Relaxed structures: Ga2AsSb

The As and Sb atoms of Ga2AsSb were arranged in different patterns on the sites that they share. All patterns used one cell of 16 atoms with 8 of these sites, and the atoms and the lattice relaxed.

Ga2AsSb (Fdd2), I-42d order, relaxed in r2SCAN (VASP):
{"group": "Fdd2", "cell": {"a": 8.352, "b": 8.358, "c": 11.75}, "sites": [["As", "8a", 0, 0, 0.7501], ["Ga", "16b", 0.0125, 0.2378, 0.875], ["Sb", "8a", 0, 0, 0.2499]]}

Ga2AsSb (Fdd2), I-42d order, relaxed in PBEsol (VASP):
{"group": "Fdd2", "cell": {"a": 8.333, "b": 8.34, "c": 11.712}, "sites": [["As", "8a", 0, 0, 0.75], ["Ga", "16b", 0.0123, 0.2376, 0.875], ["Sb", "8a", 0, 0, 0.25]]}

Ga2AsSb (Aem2), relaxed in r2SCAN (VASP):
{"group": "Aem2", "cell": {"a": 8.361, "b": 8.352, "c": 11.753}, "sites": [["As", "4a", 0, 0, 0.0004], ["As", "4c", 0.239, 0.25, 0.75], ["Ga", "4c", 0.0089, 0.25, 0.8832], ["Ga", "4c", 0.4839, 0.25, 0.8663], ["Ga", "8d", 0.2367, 0.0123, 0.625], ["Sb", "4b", 0.5, 0, 0.4999], ["Sb", "4c", 0.2458, 0.25, 0.2502]]}

Ga2AsSb (Aem2), relaxed in PBEsol (VASP):
{"group": "Aem2", "cell": {"a": 8.342, "b": 8.332, "c": 11.72}, "sites": [["As", "4a", 0, 0, 0.0003], ["As", "4c", 0.2385, 0.25, 0.75], ["Ga", "4c", 0.0085, 0.25, 0.8833], ["Ga", "4c", 0.4836, 0.25, 0.8661], ["Ga", "8d", 0.2367, 0.0122, 0.6251], ["Sb", "4b", 0.5, 0, 0], ["Sb", "4c", 0.2462, 0.25, 0.2502]]}

Ga2AsSb (Amm2), relaxed in r2SCAN (VASP):
{"group": "Amm2", "cell": {"a": 8.368, "b": 8.355, "c": 11.785}, "sites": [["As", "4c", 0.2571, 0, 0.4999], ["As", "4e", 0.5, 0.2494, 0.2506], ["Ga", "2a", 0, 0, 0.1201], ["Ga", "2a", 0, 0, 0.6121], ["Ga", "2b", 0.5, 0, 0.1388], ["Ga", "2b", 0.5, 0, 0.6278], ["Ga", "8f", 0.2633, 0.24, 0.3751], ["Sb", "4c", 0.2585, 0, 0.9998], ["Sb", "4d", 0, 0.2499, 0.25]]}

Ga2AsSb (Amm2), relaxed in PBEsol (VASP):
{"group": "Amm2", "cell": {"a": 8.346, "b": 8.337, "c": 11.758}, "sites": [["As", "4c", 0.243, 0, 0.4999], ["As", "4d", 0, 0.2497, 0.7496], ["Ga", "2a", 0, 0, 0.3721], ["Ga", "2a", 0, 0, 0.8612], ["Ga", "2b", 0.5, 0, 0.3878], ["Ga", "2b", 0.5, 0, 0.8798], ["Ga", "8f", 0.2366, 0.2399, 0.6249], ["Sb", "4c", 0.2414, 0, 0.0005], ["Sb", "4e", 0.5, 0.25, 0.2498]]}
